Relaxed structures: TlNiF3

Biaxial strain was applied to TlNiF3 in the (110) plane. Positive strain is tensile. Indices refer to the conventional cell of the ordered crystal (Pm-3m). The atoms and the rest of the lattice relaxed, so that the only stress is the imposed one.

TlNiF3 (Pm-3m), spin-polarized, relaxed in HSE06:
{"group": "Pm-3m", "cell": {"a": 4.117}, "sites": [["F", "3c", 0, 0.5, 0.5], ["Ni", "1b", 0.5, 0.5, 0.5], ["Tl", "1a", 0, 0, 0]]}

TlNiF3 (Pm-3m), spin-polarized, relaxed in PBEsol:
{"group": "Pm-3m", "cell": {"a": 4.052}, "sites": [["F", "3c", 0, 0.5, 0.5], ["Ni", "1b", 0.5, 0.5, 0.5], ["Tl", "1a", 0, 0, 0]]}

TlNiF3 (Pm-3m), spin-polarized, relaxed in r2SCAN:
{"group": "Pm-3m", "cell": {"a": 4.078}, "sites": [["F", "3c", 0, 0.5, 0.5], ["Ni", "1b", 0.5, 0.5, 0.5], ["Tl", "1a", 0, 0, 0]]}

TlNiF3 (Pm-3m), -2% biaxial strain in the (110) plane, spin-polarized, relaxed in HSE06:
{"group": "Cmmm", "cell": {"a": 5.707, "b": 5.926, "c": 4.035}, "sites": [["F", "2b", 0, 0.5, 0], ["F", "4f", 0.25, 0.25, 0.5], ["Ni", "2c", 0, 0.5, 0.5], ["Tl", "2a", 0, 0, 0]]}

TlNiF3 (Pm-3m), -2% biaxial strain in the (110) plane, spin-polarized, relaxed in PBEsol:
{"group": "Cmmm", "cell": {"a": 5.616, "b": 5.843, "c": 3.971}, "sites": [["F", "2b", 0, 0.5, 0], ["F", "4f", 0.25, 0.25, 0.5], ["Ni", "2c", 0, 0.5, 0.5], ["Tl", "2a", 0, 0, 0]]}

TlNiF3 (Pm-3m), -2% biaxial strain in the (110) plane, spin-polarized, relaxed in r2SCAN:
{"group": "Cmmm", "cell": {"a": 5.652, "b": 5.875, "c": 3.997}, "sites": [["F", "2b", 0, 0.5, 0], ["F", "4f", 0.25, 0.25, 0.5], ["Ni", "2c", 0, 0.5, 0.5], ["Tl", "2a", 0, 0, 0]]}

TlNiF3 (Pm-3m), -1% biaxial strain in the (110) plane, spin-polarized, relaxed in HSE06:
{"group": "Cmmm", "cell": {"a": 5.765, "b": 5.874, "c": 4.076}, "sites": [["F", "2b", 0, 0.5, 0], ["F", "4f", 0.25, 0.25, 0.5], ["Ni", "2c", 0, 0.5, 0.5], ["Tl", "2a", 0, 0, 0]]}

TlNiF3 (Pm-3m), -1% biaxial strain in the (110) plane, spin-polarized, relaxed in PBEsol:
{"group": "Cmmm", "cell": {"a": 5.673, "b": 5.785, "c": 4.011}, "sites": [["F", "2b", 0, 0.5, 0], ["F", "4f", 0.25, 0.25, 0.5], ["Ni", "2c", 0, 0.5, 0.5], ["Tl", "2a", 0, 0, 0]]}

TlNiF3 (Pm-3m), -1% biaxial strain in the (110) plane, spin-polarized, relaxed in r2SCAN:
{"group": "Cmmm", "cell": {"a": 5.71, "b": 5.82, "c": 4.038}, "sites": [["F", "2b", 0, 0.5, 0], ["F", "4f", 0.25, 0.25, 0.5], ["Ni", "2c", 0, 0.5, 0.5], ["Tl", "2a", 0, 0, 0]]}

TlNiF3 (Pm-3m), +1% biaxial strain in the (110) plane, spin-polarized, relaxed in HSE06:
{"group": "Cmmm", "cell": {"a": 5.774, "b": 5.881, "c": 4.159}, "sites": [["F", "2b", 0, 0.5, 0], ["F", "4f", 0.25, 0.25, 0.5], ["Ni", "2c", 0, 0.5, 0.5], ["Tl", "2a", 0, 0, 0]]}

TlNiF3 (Pm-3m), +1% biaxial strain in the (110) plane, spin-polarized, relaxed in PBEsol:
{"group": "Cmmm", "cell": {"a": 5.677, "b": 5.787, "c": 4.092}, "sites": [["F", "2b", 0, 0.5, 0], ["F", "4f", 0.25, 0.25, 0.5], ["Ni", "2c", 0, 0.5, 0.5], ["Tl", "2a", 0, 0, 0]]}

TlNiF3 (Pm-3m), +1% biaxial strain in the (110) plane, spin-polarized, relaxed in r2SCAN:
{"group": "Cmmm", "cell": {"a": 5.717, "b": 5.825, "c": 4.119}, "sites": [["F", "2b", 0, 0.5, 0], ["F", "4f", 0.25, 0.25, 0.5], ["Ni", "2c", 0, 0.5, 0.5], ["Tl", "2a", 0, 0, 0]]}

TlNiF3 (Pm-3m), +2% biaxial strain in the (110) plane, spin-polarized, relaxed in HSE06:
{"group": "Cmmm", "cell": {"a": 5.728, "b": 5.94, "c": 4.2}, "sites": [["F", "2b", 0, 0.5, 0], ["F", "4f", 0.25, 0.25, 0.5], ["Ni", "2c", 0, 0.5, 0.5], ["Tl", "2a", 0, 0, 0]]}

TlNiF3 (Pm-3m), +2% biaxial strain in the (110) plane, spin-polarized, relaxed in PBEsol:
{"group": "Cmmm", "cell": {"a": 5.627, "b": 5.845, "c": 4.133}, "sites": [["F", "2b", 0, 0.5, 0], ["F", "4f", 0.25, 0.25, 0.5], ["Ni", "2c", 0, 0.5, 0.5], ["Tl", "2a", 0, 0, 0]]}

TlNiF3 (Pm-3m), +2% biaxial strain in the (110) plane, spin-polarized, relaxed in r2SCAN:
{"group": "Cmmm", "cell": {"a": 5.669, "b": 5.883, "c": 4.16}, "sites": [["F", "2b", 0, 0.5, 0], ["F", "4f", 0.25, 0.25, 0.5], ["Ni", "2c", 0, 0.5, 0.5], ["Tl", "2a", 0, 0, 0]]}

TlNiF3 (Pm-3m), +2% biaxial strain in the (110) plane, other dimensions held, spin-polarized, relaxed in HSE06:
{"group": "Cmmm", "cell": {"a": 5.823, "b": 5.94, "c": 4.2}, "sites": [["F", "2b", 0, 0.5, 0], ["F", "4f", 0.25, 0.25, 0.5], ["Ni", "2c", 0, 0.5, 0.5], ["Tl", "2a", 0, 0, 0]]}

TlNiF3 (Pm-3m), +2% biaxial strain in the (110) plane, other dimensions held, spin-polarized, relaxed in PBEsol:
{"group": "Cmmm", "cell": {"a": 5.73, "b": 5.845, "c": 4.133}, "sites": [["F", "2b", 0, 0.5, 0], ["F", "4f", 0.25, 0.25, 0.5], ["Ni", "2c", 0, 0.5, 0.5], ["Tl", "2a", 0, 0, 0]]}

TlNiF3 (Pm-3m), +2% biaxial strain in the (110) plane, other dimensions held, spin-polarized, relaxed in r2SCAN:
{"group": "Cmmm", "cell": {"a": 5.768, "b": 5.883, "c": 4.16}, "sites": [["F", "2b", 0, 0.5, 0], ["F", "4f", 0.25, 0.25, 0.5], ["Ni", "2c", 0, 0.5, 0.5], ["Tl", "2a", 0, 0, 0]]}
